Relaxed structures: ZrNbMoN3

In ZrNbMoN3, every Mo atom was replaced by Ti, V or Ru. Each began in the structure of ZrNbMoN3, and the atoms and the lattice relaxed within its symmetry.

ZrNbMoN3 (P6322), relaxed in PBEsol (our DFT code):
{"group": "P6_322", "cell": {"a": 5.079, "c": 5.788}, "sites": [["Mo", "2b", 0, 0, 0.25], ["N", "6g", 0, 0.325, 0], ["Nb", "2c", "1/3", "2/3", 0.25], ["Zr", "2d", "1/3", "2/3", 0.75]]}

ZrNbMoN3 (P6322), relaxed in LDA (VASP):
{"group": "P6_322", "cell": {"a": 5.064, "c": 5.77}, "sites": [["Mo", "2b", 0, 0, 0.25], ["N", "6g", 0, 0.3229, 0], ["Nb", "2c", "1/3", "2/3", 0.25], ["Zr", "2d", "1/3", "2/3", 0.75]]}

ZrNbMoN3 (P6322), relaxed in MS-B86bl (VASP):
{"group": "P6_322", "cell": {"a": 5.116, "c": 5.828}, "sites": [["Mo", "2b", 0, 0, 0.25], ["N", "6g", 0, 0.3271, 0], ["Nb", "2c", "1/3", "2/3", 0.25], ["Zr", "2d", "1/3", "2/3", 0.75]]}

ZrNbMoN3 (P6322), relaxed in rSCAN (VASP):
{"group": "P6_322", "cell": {"a": 5.118, "c": 5.807}, "sites": [["Mo", "2b", 0, 0, 0.25], ["N", "6g", 0, 0.3277, 0], ["Nb", "2c", "1/3", "2/3", 0.25], ["Zr", "2d", "1/3", "2/3", 0.75]]}

ZrNbMoN3 (P6322), relaxed in HSE06 (our DFT code):
{"group": "P6_322", "cell": {"a": 5.09, "c": 5.778}, "sites": [["Mo", "2b", 0, 0, 0.25], ["N", "6g", 0, 0.3283, 0], ["Nb", "2c", "1/3", "2/3", 0.25], ["Zr", "2d", "1/3", "2/3", 0.75]]}

ZrNbMoN3 (P6322), relaxed in HISS (our DFT code):
{"group": "P6_322", "cell": {"a": 5.087, "c": 5.753}, "sites": [["Mo", "2b", 0, 0, 0.25], ["N", "6g", 0, 0.331, 0], ["Nb", "2c", "1/3", "2/3", 0.25], ["Zr", "2d", "1/3", "2/3", 0.75]]}

ZrNbTiN3 (P6322), relaxed in PBEsol (our DFT code):
{"group": "P6_322", "cell": {"a": 5.202, "c": 5.565}, "sites": [["N", "6g", 0, 0.3214, 0], ["Nb", "2c", "1/3", "2/3", 0.25], ["Ti", "2b", 0, 0, 0.25], ["Zr", "2d", "1/3", "2/3", 0.75]]}

ZrNbTiN3 (P6322), relaxed in LDA (VASP):
{"group": "P6_322", "cell": {"a": 5.183, "c": 5.548}, "sites": [["N", "6g", 0, 0.32, 0], ["Nb", "2c", "1/3", "2/3", 0.25], ["Ti", "2b", 0, 0, 0.25], ["Zr", "2d", "1/3", "2/3", 0.75]]}

ZrNbTiN3 (P6322), relaxed in MS-B86bl (VASP):
{"group": "P6_322", "cell": {"a": 5.254, "c": 5.596}, "sites": [["N", "6g", 0, 0.3221, 0], ["Nb", "2c", "1/3", "2/3", 0.25], ["Ti", "2b", 0, 0, 0.25], ["Zr", "2d", "1/3", "2/3", 0.75]]}

ZrNbTiN3 (P6322), relaxed in rSCAN (VASP):
{"group": "P6_322", "cell": {"a": 5.252, "c": 5.557}, "sites": [["N", "6g", 0, 0.3211, 0], ["Nb", "2c", "1/3", "2/3", 0.25], ["Ti", "2b", 0, 0, 0.25], ["Zr", "2d", "1/3", "2/3", 0.75]]}

ZrNbTiN3 (P6322), relaxed in HSE06 (our DFT code):
{"group": "P6_322", "cell": {"a": 5.228, "c": 5.534}, "sites": [["N", "6g", 0, 0.3212, 0], ["Nb", "2c", "1/3", "2/3", 0.25], ["Ti", "2b", 0, 0, 0.25], ["Zr", "2d", "1/3", "2/3", 0.75]]}

ZrNbTiN3 (P6322), relaxed in HISS (our DFT code):
{"group": "P6_322", "cell": {"a": 5.244, "c": 5.474}, "sites": [["N", "6g", 0, 0.3214, 0], ["Nb", "2c", "1/3", "2/3", 0.25], ["Ti", "2b", 0, 0, 0.25], ["Zr", "2d", "1/3", "2/3", 0.75]]}

ZrNbVN3 (P6322), spin-polarized, relaxed in PBEsol (our DFT code):
{"group": "P6_322", "cell": {"a": 5.085, "c": 5.597}, "sites": [["N", "6g", 0, 0.3145, 0], ["Nb", "2c", "1/3", "2/3", 0.25], ["V", "2b", 0, 0, 0.25], ["Zr", "2d", "1/3", "2/3", 0.75]]}

ZrNbVN3 (P6322), spin-polarized, relaxed in LDA (VASP):
{"group": "P6_322", "cell": {"a": 5.069, "c": 5.58}, "sites": [["N", "6g", 0, 0.3128, 0], ["Nb", "2c", "1/3", "2/3", 0.25], ["V", "2b", 0, 0, 0.25], ["Zr", "2d", "1/3", "2/3", 0.75]]}

ZrNbVN3 (P6322), spin-polarized, relaxed in MS-B86bl (VASP):
{"group": "P6_322", "cell": {"a": 5.181, "c": 5.605}, "sites": [["N", "6g", 0, 0.3203, 0], ["Nb", "2c", "1/3", "2/3", 0.25], ["V", "2b", 0, 0, 0.25], ["Zr", "2d", "1/3", "2/3", 0.75]]}

ZrNbVN3 (P6322), spin-polarized, relaxed in rSCAN (VASP):
{"group": "P6_322", "cell": {"a": 5.191, "c": 5.56}, "sites": [["N", "6g", 0, 0.3207, 0], ["Nb", "2c", "1/3", "2/3", 0.25], ["V", "2b", 0, 0, 0.25], ["Zr", "2d", "1/3", "2/3", 0.75]]}

ZrNbVN3 (P6322), spin-polarized, relaxed in HSE06 (our DFT code):
{"group": "P6_322", "cell": {"a": 5.208, "c": 5.522}, "sites": [["N", "6g", 0, 0.3256, 0], ["Nb", "2c", "1/3", "2/3", 0.25], ["V", "2b", 0, 0, 0.25], ["Zr", "2d", "1/3", "2/3", 0.75]]}

ZrNbVN3 (P6322), spin-polarized, relaxed in HISS (our DFT code):
{"group": "P6_322", "cell": {"a": 5.234, "c": 5.503}, "sites": [["N", "6g", 0, 0.3292, 0], ["Nb", "2c", "1/3", "2/3", 0.25], ["V", "2b", 0, 0, 0.25], ["Zr", "2d", "1/3", "2/3", 0.75]]}

ZrNbRuN3 (P6322), relaxed in PBEsol (our DFT code):
{"group": "P6_322", "cell": {"a": 5.111, "c": 5.696}, "sites": [["N", "6g", 0, 0.3378, 0], ["Nb", "2c", "1/3", "2/3", 0.25], ["Ru", "2b", 0, 0, 0.25], ["Zr", "2d", "1/3", "2/3", 0.75]]}

ZrNbRuN3 (P6322), relaxed in LDA (VASP):
{"group": "P6_322", "cell": {"a": 5.09, "c": 5.682}, "sites": [["N", "6g", 0, 0.3343, 0], ["Nb", "2c", "1/3", "2/3", 0.25], ["Ru", "2b", 0, 0, 0.25], ["Zr", "2d", "1/3", "2/3", 0.75]]}

ZrNbRuN3 (P6322), relaxed in MS-B86bl (VASP):
{"group": "P6_322", "cell": {"a": 5.159, "c": 5.724}, "sites": [["N", "6g", 0, 0.3401, 0], ["Nb", "2c", "1/3", "2/3", 0.25], ["Ru", "2b", 0, 0, 0.25], ["Zr", "2d", "1/3", "2/3", 0.75]]}

ZrNbRuN3 (P6322), relaxed in rSCAN (VASP):
{"group": "P6_322", "cell": {"a": 5.167, "c": 5.698}, "sites": [["N", "6g", 0, 0.3421, 0], ["Nb", "2c", "1/3", "2/3", 0.25], ["Ru", "2b", 0, 0, 0.25], ["Zr", "2d", "1/3", "2/3", 0.75]]}

ZrNbRuN3 (P6322), relaxed in HSE06 (our DFT code):
{"group": "P6_322", "cell": {"a": 5.145, "c": 5.661}, "sites": [["N", "6g", 0, 0.3407, 0], ["Nb", "2c", "1/3", "2/3", 0.25], ["Ru", "2b", 0, 0, 0.25], ["Zr", "2d", "1/3", "2/3", 0.75]]}

ZrNbRuN3 (P6322), relaxed in HISS (our DFT code):
{"group": "P6_322", "cell": {"a": 5.163, "c": 5.613}, "sites": [["N", "6g", 0, 0.3406, 0], ["Nb", "2c", "1/3", "2/3", 0.25], ["Ru", "2b", 0, 0, 0.25], ["Zr", "2d", "1/3", "2/3", 0.75]]}
